Trigonal CaCd2TeO6 from first principles

This crystal was built from CaZn2TeO6 (R3) by replacing Zn by Cd.

How was it computed?
The geometry is from PBEsol (VASP, 520 eV cutoff) under symmetry constraints. Values from the hybrid HSE06 (VASP), the machine-learned potential SevenNet-0 and r2SCAN (GPAW) follow a separate relaxation.

Computing times, on virtual CPUs of a shared Intel Xeon server
Method | k-points | One run
PBEsol (VASP) | 5×5×5 | not given
r2SCAN (GPAW) | 5×5×5 | 4 min on 6 CPUs
HSE06 (VASP) | 3×3×3 | not given
SevenNet-0 | n/a | under 1 s on 1 CPU
One run is the wall time to compute the 10-atom cell from scratch, at fixed geometry with those k-points, plus any analysis of its bands, orbitals and charges, which differs between methods. Semilocal runs correct the energies, forces and stresses of HSE06 (VASP) for a coarse k-mesh, and a single run's time leaves them out.

Spin-orbit coupling is left out of the properties listed below, though the crystal holds Te. The HSE06 k-mesh is coarse, which can put its gap about 0.05 eV off.

What does the calculation predict?
Property | PBEsol | HSE06 | SevenNet-0 | r2SCAN
Band gap (eV) | 1.60 | 3.36 | n/a | 2.37
Formation energy (eV/atom) | −1.632 | −1.611 | −1.582 | −1.769
Volume per atom (Å³) | 13.16 | 13.19 | 13.72 | 13.06
Mean static permittivity | 13.0 | n/a | n/a | n/a
Bulk modulus (GPa) | 124 | n/a | 110 | n/a
Harmonic-mean electron mass (m_e) | 0.280 | 0.308 | n/a | 0.309

In PBEsol the gap is direct; the valence edge is mainly O p; the conduction edge is mainly Cd s, O s and O p. TASK in the program GPAW has no result, as it didn't converge within the allowed steps.

What is known of its stability?
At 0 K, PBEsol finds no imaginary vibration at the zone centre.

Where are the atoms?
The crystal is trigonal (R3). Its primitive cell in extended XYZ format, in Å:
10
Lattice="2.7984 1.6157 4.8509 -2.7984 1.6157 4.8509 0 -3.2313 4.8509" pbc="T T T"
O -0.984 -1.316 8.156
O -0.647 1.51 8.156
O 1.632 -0.195 8.156
O 0.681 -1.375 5.904
O -1.531 0.098 5.904
O 0.85 1.277 5.904
Ca 0 0 14.513
Cd 0 0 11.298
Cd 0 0 3.927
Te 0 0 7.114

Ca has 6 O at 2.26 to 2.38 Å; Cd has 6 O at 2.20 to 2.51 Å; Te has 6 O at 1.95 Å.